Relaxed structures: Sc2Al

Biaxial strain was applied to Sc2Al in the (10-10) plane. Positive strain is tensile. The atoms and the rest of the lattice relaxed, so that the only stress is the imposed one.

Sc2Al (P63/mmc), -0.5% biaxial strain in the (10-10) plane, relaxed in r2SCAN (VASP):
{"group": "Cmcm", "cell": {"a": 4.867, "b": 8.5, "c": 6.137}, "sites": [["Al", "4c", 0, 0.3344, 0.75], ["Sc", "4a", 0, 0, 0], ["Sc", "4c", 0, 0.3331, 0.25]]}

Sc2Al (P63/mmc), -0.5% biaxial strain in the (10-10) plane, relaxed in PBEsol (VASP):
{"group": "Cmcm", "cell": {"a": 4.828, "b": 8.432, "c": 6.058}, "sites": [["Al", "4c", 0, 0.3343, 0.75], ["Sc", "4a", 0, 0, 0], ["Sc", "4c", 0, 0.3331, 0.25]]}

Sc2Al (P63/mmc), +0.5% biaxial strain in the (10-10) plane, relaxed in r2SCAN (VASP):
{"group": "Cmcm", "cell": {"a": 4.916, "b": 8.445, "c": 6.199}, "sites": [["Al", "4c", 0, 0.3323, 0.75], ["Sc", "4a", 0, 0, 0], ["Sc", "4c", 0, 0.3336, 0.25]]}

Sc2Al (P63/mmc), +0.5% biaxial strain in the (10-10) plane, relaxed in PBEsol (VASP):
{"group": "Cmcm", "cell": {"a": 4.877, "b": 8.378, "c": 6.119}, "sites": [["Al", "4c", 0, 0.3323, 0.75], ["Sc", "4a", 0, 0, 0], ["Sc", "4c", 0, 0.3335, 0.25]]}

Sc2Al (P63/mmc), +1% biaxial strain in the (10-10) plane, relaxed in r2SCAN (VASP):
{"group": "Cmcm", "cell": {"a": 4.94, "b": 8.42, "c": 6.23}, "sites": [["Al", "4c", 0, 0.3312, 0.75], ["Sc", "4a", 0, 0, 0], ["Sc", "4c", 0, 0.3338, 0.25]]}

Sc2Al (P63/mmc), +1% biaxial strain in the (10-10) plane, relaxed in PBEsol (VASP):
{"group": "Cmcm", "cell": {"a": 4.901, "b": 8.353, "c": 6.149}, "sites": [["Al", "4c", 0, 0.3313, 0.75], ["Sc", "4a", 0, 0, 0], ["Sc", "4c", 0, 0.3337, 0.25]]}

Sc2Al (P63/mmc), +1% biaxial strain in the (10-10) plane, other dimensions held, relaxed in r2SCAN (VASP):
{"group": "Cmcm", "cell": {"a": 4.94, "b": 8.472, "c": 6.23}, "sites": [["Al", "4c", 0, 0.332, 0.75], ["Sc", "4a", 0, 0, 0], ["Sc", "4c", 0, 0.3337, 0.25]]}

Sc2Al (P63/mmc), +1% biaxial strain in the (10-10) plane, other dimensions held, relaxed in PBEsol (VASP):
{"group": "Cmcm", "cell": {"a": 4.901, "b": 8.405, "c": 6.149}, "sites": [["Al", "4c", 0, 0.3321, 0.75], ["Sc", "4a", 0, 0, 0], ["Sc", "4c", 0, 0.3336, 0.25]]}
